Orthorhombic TmCoSi from first principles

The starting structure is Materials Project mp-1102633.

VASP relaxed the atoms and the lattice in PBE, with PBE PAW potentials (Si, Co, Tm_3), a 520 eV cutoff, Gaussian smearing of 0.1 eV and 4×7×4 k-points along the computed cell's own vectors. The spins are collinear and spin–orbit coupling is left out, so no moment has an orbital part. An atom's moment is the part within a sphere round it, so the atoms' moments needn't add up to the cell's.

Computing times, on virtual CPUs of a shared Intel Xeon server
Method | k-points | Work | Runs | Total CPU time
PBE (VASP) | 4×7×4 | 1 cell of 12 atoms, relaxed | 6 | 4.7 h
A total includes any relaxation, mostly from another method's geometry, and further runs for band edges, spin states, other properties or references, whose cells and meshes can differ.

The 4f electrons of Tm are frozen in the core, as in Tm³⁺, so no computed moment includes theirs. By Hund's rules the free ion has 7 μB, from spin and orbit together, and a crystal's field can lower that. The PBE formation energy is against the pure elements, each relaxed by the same method, and has no fitted corrections. In a test on known compounds, such values lay typically 0.05 eV per atom from measured enthalpies, and over 0.18 in one case of ten. It doesn't show whether the crystal is stable against other compounds.

The crystal is orthorhombic (Pnma). Its 12-atom cell in JSON:
{"lattice_angstrom": [[6.7491, 0.0, 0.0], [0.0, 4.1261, 0.0], [0.0, 0.0, 6.9666]], "species": ["Si", "Si", "Si", "Si", "Co", "Co", "Co", "Co", "Tm", "Tm", "Tm", "Tm"], "fractional": [[0.3023, 0.25, 0.3964], [0.8023, 0.25, 0.1036], [0.6977, 0.75, 0.6036], [0.1977, 0.75, 0.8964], [0.1504, 0.25, 0.0659], [0.6504, 0.25, 0.4341], [0.8496, 0.75, 0.9341], [0.3496, 0.75, 0.5659], [0.9871, 0.25, 0.6919], [0.4871, 0.25, 0.8081], [0.0129, 0.75, 0.3081], [0.5129, 0.75, 0.1919]]}

Spin moments in μB, without the 4f electrons of Tm, in the same order of atoms:
PBE: 0.00 0.00 0.00 0.00 0.00 0.00 0.00 0.00 0.00 0.00 0.00 0.00

Property | Method and value
Net spin moment of the 12-atom cell, without the 4f electrons of Tm | PBE gives 0.00 μB
Formation energy | PBE gives −0.759 eV/atom
Volume | PBE gives 16.17 Å³ per atom

In PBE the state given has no atom with a moment of 0.1 μB or more, and no gap or one of under 0.1 eV. Its spins started with sizes of 2.5 μB on Co. The crystal was first relaxed from a start with parallel spins, and two other patterns of signs were then tried at that geometry. Both ended with much the same moments as the first. An order that wasn't tried may lie lower. The relaxation kept the symmetry of the atoms and their starting spins. Any distortions of under 0.02 Å were then averaged out.